Trigonal ScPt3Ga3 from first principles

The starting structure is a calculated one from the Alexandria database (agm003548007).

The geometry is from r2SCAN (our DFT code, 500 eV cutoff) under symmetry constraints. Single-point runs followed with the hybrid HSE06 (our DFT code). Values from PBEsol (our DFT code) and the machine-learned potential MACE-MPA-0 follow a separate relaxation.

Computing times, on virtual CPUs of a shared AMD EPYC server
Method | k-points | One run
r2SCAN (our DFT code) | 6×6×6 | 1.9 min on 1 CPU
r2SCAN (VASP) | 6×6×6 | not given
PBEsol (our DFT code) | 6×6×6 | 71 s on 1 CPU
r2SCAN+rVV10 (our DFT code) | 6×6×6 | 39 s on 2 CPUs
HSE06 (our DFT code) | 6×6×6 | 98 s on 12 CPUs
HISS (our DFT code) | 6×6×6 | 72 s on 12 CPUs
MACE-MPA-0 | n/a | under 1 s on 1 CPU
One run is the wall time to compute the 14-atom cell from scratch, at fixed geometry with those k-points, plus any analysis of its bands, orbitals and charges, which differs between methods.

HSE06 tends to make a metal's bands too wide and its moments too large, so a GGA is often nearer to measurement. The density of states is a broadened average over interpolated bands, and can be 20% or more from the value at the Fermi level itself.

The crystal is trigonal (R-3). Its primitive cell in POSCAR format:
ScPt3Ga3
1.0
3.3763 1.9493 5.8657
-3.3763 1.9493 5.8657
0 -3.8986 5.8657
Sc Ga Pt
2 6 6
Direct
0.8393 0.8393 0.8393
0.1607 0.1607 0.1607
0.0332 0.2318 0.5976
0.9668 0.7682 0.4024
0.2318 0.5976 0.0332
0.7682 0.4024 0.9668
0.5976 0.0332 0.2318
0.4024 0.9668 0.7682
0.6874 0.1884 0.422
0.3126 0.8116 0.578
0.1884 0.422 0.6874
0.8116 0.578 0.3126
0.422 0.6874 0.1884
0.578 0.3126 0.8116

Property | r2SCAN | HSE06 | PBEsol | MACE-MPA-0
Formation energy (eV/atom) | −0.892 | n/a | −0.833 | −0.810
Volume per atom (Å³) | 16.55 | n/a | 16.26 | 16.87
Bulk modulus (GPa) | n/a | n/a | 159 | 123
Density of states within 0.4 eV of E_F (states/eV per atom) | 0.27 | 0.22 | 0.29 | n/a
Shear modulus (GPa) | n/a | n/a | 64 | 45
Debye temperature from elasticity (K) | n/a | n/a | 302 | 255

It has no band gap in r2SCAN. It has none in HSE06 or HISS either.

At 0 K, PBEsol finds no imaginary vibration at the zone centre.